Zn4Cd2Te5Se (Cm)

This crystal was built from CdSe (R3m) by replacing 83.3% of the Se by Te in an ordered pattern, then replacing 66.7% of the Cd by Zn in an ordered pattern.

Method
HSE06: hybrid DFT (our DFT code), gave the structure
G0W0@HSE06: many-body GW (VASP), at the HSE06 geometry

Computing times, on virtual CPUs of a shared AMD EPYC server
Method | k-points | One run
HSE06 (our DFT code) | 3×2×3 | 2.2 min on 2 CPUs
r2SCAN (our DFT code) | 5×3×5 | 3.6 min on 1 CPU
HLE17 (VASP) | 5×3×5 | not given
GLLB-SC (GPAW) | 5×3×5 | not given
HISS (our DFT code) | 4×2×4 | 3.3 min on 2 CPUs
G0W0@HSE06 (VASP) | 2×1×2 | not given
One run is the wall time to compute the 12-atom cell from scratch, at fixed geometry with those k-points, plus any analysis of its bands, orbitals and charges, which differs between methods. Semilocal runs correct the energies, forces and stresses of HSE06 (our DFT code) and HISS (our DFT code) for a coarse k-mesh, and a single run's time leaves them out.

The G0W0@HSE06 gap is rough, as its basis and k-mesh aren't fully converged. Spin-orbit coupling is left out of the properties listed below, though the crystal holds Te. The HSE06 k-mesh is coarse, which can put its gap about 0.1 eV off.

Structure
data_Zn4Cd2Te5Se
_symmetry_space_group_name_H-M 'Cm'
_symmetry_Int_Tables_number 8
_cell_length_a 21.775
_cell_length_b 4.375
_cell_length_c 7.608
_cell_angle_alpha 90
_cell_angle_beta 96.71
_cell_angle_gamma 90
loop_
_atom_site_label
_atom_site_fract_x
_atom_site_fract_y
_atom_site_fract_z
Te1 0.8717 0 0.9581
Te2 0.376 0 0.4571
Te3 0.5476 0 0.8339
Se1 0.0353 0 0.3614
Te4 0.2113 0 0.7434
Te5 0.7094 0 0.2277
Cd1 0.0021 0 0.0118
Zn1 0.5004 0 0.4928
Zn2 0.6703 0 0.887
Cd2 0.1582 0 0.3889
Zn3 0.833 0 0.2791
Zn4 0.3342 0 0.7752

Properties
Method | Band gap (eV) | Formation energy (eV/atom) | Volume per atom (Å³)
HSE06 | 1.62 | −0.626 | 29.99
G0W0@HSE06 | 2.01 | n/a | n/a

In HSE06 the gap is direct in this ordered cell. Local-orbital WC in the program GPAW disagrees on the band gap, giving 0.59 eV. BLYP in the program VASP disagrees on the band gap, giving 0.63 eV. evGW0@r2SCAN in the program VASP has no result, as its cycles of GW didn't settle.

Stability
At 0 K, HSE06 finds no imaginary vibration at the zone centre. Its HSE06 energy of mixing from Cd6Te5Se and Zn6Te5Se in the Cm structure is +11 meV/atom.